Relaxed structures: CeIr5

Hydrostatic pressure was applied to CeIr5. The atoms and the lattice relaxed at each pressure.

CeIr5 (P6/mmm), at 5 GPa, relaxed in r2SCAN:
{"group": "P6/mmm", "cell": {"a": 5.224, "c": 4.317}, "sites": [["Ce", "1a", 0, 0, 0], ["Ir", "2c", "1/3", "2/3", 0], ["Ir", "3g", 0, 0.5, 0.5]]}

CeIr5 (P6/mmm), at 5 GPa, relaxed in PBEsol:
{"group": "P6/mmm", "cell": {"a": 5.198, "c": 4.296}, "sites": [["Ce", "1a", 0, 0, 0], ["Ir", "2c", "1/3", "2/3", 0], ["Ir", "3g", 0, 0.5, 0.5]]}

CeIr5 (P6/mmm), at 10 GPa, relaxed in r2SCAN:
{"group": "P6/mmm", "cell": {"a": 5.19, "c": 4.298}, "sites": [["Ce", "1a", 0, 0, 0], ["Ir", "2c", "1/3", "2/3", 0], ["Ir", "3g", 0, 0.5, 0.5]]}

CeIr5 (P6/mmm), at 10 GPa, relaxed in PBEsol:
{"group": "P6/mmm", "cell": {"a": 5.166, "c": 4.277}, "sites": [["Ce", "1a", 0, 0, 0], ["Ir", "2c", "1/3", "2/3", 0], ["Ir", "3g", 0, 0.5, 0.5]]}

CeIr5 (P6/mmm), at 15 GPa, relaxed in r2SCAN:
{"group": "P6/mmm", "cell": {"a": 5.16, "c": 4.281}, "sites": [["Ce", "1a", 0, 0, 0], ["Ir", "2c", "1/3", "2/3", 0], ["Ir", "3g", 0, 0.5, 0.5]]}

CeIr5 (P6/mmm), at 15 GPa, relaxed in PBEsol:
{"group": "P6/mmm", "cell": {"a": 5.136, "c": 4.26}, "sites": [["Ce", "1a", 0, 0, 0], ["Ir", "2c", "1/3", "2/3", 0], ["Ir", "3g", 0, 0.5, 0.5]]}

CeIr5 (P6/mmm), at 20 GPa, relaxed in r2SCAN:
{"group": "P6/mmm", "cell": {"a": 5.131, "c": 4.264}, "sites": [["Ce", "1a", 0, 0, 0], ["Ir", "2c", "1/3", "2/3", 0], ["Ir", "3g", 0, 0.5, 0.5]]}

CeIr5 (P6/mmm), at 20 GPa, relaxed in PBEsol:
{"group": "P6/mmm", "cell": {"a": 5.108, "c": 4.244}, "sites": [["Ce", "1a", 0, 0, 0], ["Ir", "2c", "1/3", "2/3", 0], ["Ir", "3g", 0, 0.5, 0.5]]}
